Relaxed structures: Pb3O4

In Pb3O4, one Pb atom in 12 (6-fold site) was replaced by Si or P. All runs used one cell of 28 atoms, in which the atoms and the lattice relaxed.

Si substituting for Pb (6-fold site) in Pb3O4 (P42/mbc), 1 in 12, relaxed in r2SCAN:
{"group": "C222", "cell": {"a": 12.351, "b": 12.454, "c": 6.399}, "sites": [["O", "4e", 0.1456, 0.5, 0], ["O", "4f", 0.17, 0.5, 0.5], ["O", "4g", 0, 0.1726, 0], ["O", "4h", 0, 0.1766, 0.5], ["O", "8l", 0.0114, 0.3982, 0.7891], ["O", "8l", 0.1196, 0.0188, 0.2482], ["Pb", "2a", 0, 0, 0], ["Pb", "2c", 0, 0.5, 0.5], ["Pb", "2d", 0, 0, 0.5], ["Pb", "8l", 0.0984, 0.2488, 0.2431], ["Pb", "8l", 0.2319, 0.4021, 0.7649], ["Si", "2b", 0, 0.5, 0]]}

Si substituting for Pb (6-fold site) in Pb3O4 (P42/mbc), 1 in 12, relaxed in PBEsol:
{"group": "C222", "cell": {"a": 12.267, "b": 12.379, "c": 6.427}, "sites": [["O", "4e", 0.1464, 0.5, 0], ["O", "4f", 0.1712, 0.5, 0.5], ["O", "4g", 0, 0.1734, 0], ["O", "4h", 0, 0.1774, 0.5], ["O", "8l", 0.0126, 0.3974, 0.7891], ["O", "8l", 0.1204, 0.0208, 0.2482], ["Pb", "2a", 0, 0, 0], ["Pb", "2c", 0, 0.5, 0.5], ["Pb", "2d", 0, 0, 0.5], ["Pb", "8l", 0.0997, 0.2481, 0.2434], ["Pb", "8l", 0.2316, 0.4009, 0.765], ["Si", "2b", 0, 0.5, 0]]}

P substituting for Pb (6-fold site) in Pb3O4 (P42/mbc), 1 in 12, relaxed in r2SCAN:
{"group": "C222", "cell": {"a": 12.27, "b": 12.457, "c": 6.525}, "sites": [["O", "4e", 0.1802, 0, 0], ["O", "4f", 0.1737, 0, 0.5], ["O", "4g", 0, 0.3206, 0], ["O", "4h", 0, 0.3573, 0.5], ["O", "8l", 0.0198, 0.1173, 0.2526], ["O", "8l", 0.0994, 0.4908, 0.687], ["P", "2c", 0, 0.5, 0.5], ["Pb", "2a", 0, 0, 0], ["Pb", "2b", 0, 0.5, 0], ["Pb", "2d", 0, 0, 0.5], ["Pb", "8l", 0.0958, 0.2657, 0.7375], ["Pb", "8l", 0.2489, 0.0989, 0.2608]]}

P substituting for Pb (6-fold site) in Pb3O4 (P42/mbc), 1 in 12, relaxed in PBEsol:
{"group": "C222", "cell": {"a": 12.196, "b": 12.362, "c": 6.545}, "sites": [["O", "4e", 0.181, 0, 0], ["O", "4f", 0.1746, 0, 0.5], ["O", "4g", 0, 0.3201, 0], ["O", "4h", 0, 0.3567, 0.5], ["O", "8l", 0.0218, 0.1184, 0.2526], ["O", "8l", 0.1002, 0.4899, 0.6874], ["P", "2c", 0, 0.5, 0.5], ["Pb", "2a", 0, 0, 0], ["Pb", "2b", 0, 0.5, 0], ["Pb", "2d", 0, 0, 0.5], ["Pb", "8l", 0.0971, 0.2662, 0.7372], ["Pb", "8l", 0.2481, 0.1004, 0.2602]]}
